Relaxed structures: YSeF

In YSeF, a fraction x of the Se atoms was replaced by S. Every composition used one cell of 9 atoms with 3 of these sites, and the atoms and the lattice relaxed.

YSeF (P-6m2), relaxed in r2SCAN+D3(BJ) (our DFT code):
{"group": "P-6m2", "cell": {"a": 3.959, "c": 3.985}, "sites": [["F", "1e", "2/3", "1/3", 0], ["Se", "1d", "1/3", "2/3", 0.5], ["Y", "1a", 0, 0, 0]]}

YSeF (P-6m2), relaxed in HSE06 (VASP):
{"group": "P-6m2", "cell": {"a": 3.967, "c": 3.995}, "sites": [["F", "1e", "2/3", "1/3", 0], ["Se", "1d", "1/3", "2/3", 0.5], ["Y", "1a", 0, 0, 0]]}

Y3Se2SF3 (R32), relaxed in PBEsol (our DFT code):
{"group": "R32", "cell": {"a": 6.791, "c": 11.694}, "sites": [["F", "9e", 0, 0.332, 0.5], ["S", "3a", 0, 0, 0], ["Se", "6c", 0, 0, 0.3334], ["Y", "9e", 0, 0.6624, 0.5]]}

Y3Se2SF3 (R32), relaxed in WC (GPAW):
{"group": "R32", "cell": {"a": 6.78, "c": 11.692}, "sites": [["F", "9e", 0, 0.332, 0.5], ["S", "3a", 0, 0, 0], ["Se", "6c", 0, 0, 0.3334], ["Y", "9e", 0, 0.6624, 0.5]]}

Y3Se2SF3 (R32), relaxed in r2SCAN+D3(BJ) (our DFT code):
{"group": "R32", "cell": {"a": 6.82, "c": 11.788}, "sites": [["F", "9e", 0, 0.3322, 0.5], ["S", "3a", 0, 0, 0], ["Se", "6c", 0, 0, 0.3333], ["Y", "9e", 0, 0.6627, 0.5]]}

Y3Se2SF3 (R32), relaxed in HSE06 (VASP):
{"group": "R32", "cell": {"a": 6.831, "c": 11.817}, "sites": [["F", "9d", 0, 0.3322, 0], ["S", "3b", 0, 0, 0.5], ["Se", "6c", 0, 0, 0.1667], ["Y", "9d", 0, 0.6625, 0]]}

Y3Se2SF3 (R32), relaxed in LDA (CP2K):
{"group": "R32", "cell": {"a": 6.728, "c": 11.525}, "sites": [["F", "9e", 0, 0.3322, 0.5], ["S", "3a", 0, 0, 0], ["Se", "6c", 0, 0, 0.3335], ["Y", "9e", 0, 0.6626, 0.5]]}

Y3SeS2F3 (R32), relaxed in PBEsol (our DFT code):
{"group": "R32", "cell": {"a": 6.752, "c": 11.524}, "sites": [["F", "9e", 0, 0.3355, 0.5], ["S", "6c", 0, 0, 0.3343], ["Se", "3a", 0, 0, 0], ["Y", "9e", 0, 0.6717, 0.5]]}

Y3SeS2F3 (R32), relaxed in HSE06 (VASP):
{"group": "R32", "cell": {"a": 6.79, "c": 11.647}, "sites": [["F", "9e", 0, 0.3355, 0.5], ["S", "6c", 0, 0, 0.3346], ["Se", "3a", 0, 0, 0], ["Y", "9e", 0, 0.6718, 0.5]]}

YSF (P-6m2), relaxed in PBEsol (our DFT code):
{"group": "P-6m2", "cell": {"a": 3.873, "c": 3.783}, "sites": [["F", "1e", "2/3", "1/3", 0], ["S", "1d", "1/3", "2/3", 0.5], ["Y", "1a", 0, 0, 0]]}

YSF (P-6m2), relaxed in HSE06 (VASP):
{"group": "P-6m2", "cell": {"a": 3.894, "c": 3.824}, "sites": [["F", "1e", "2/3", "1/3", 0], ["S", "1d", "1/3", "2/3", 0.5], ["Y", "1a", 0, 0, 0]]}
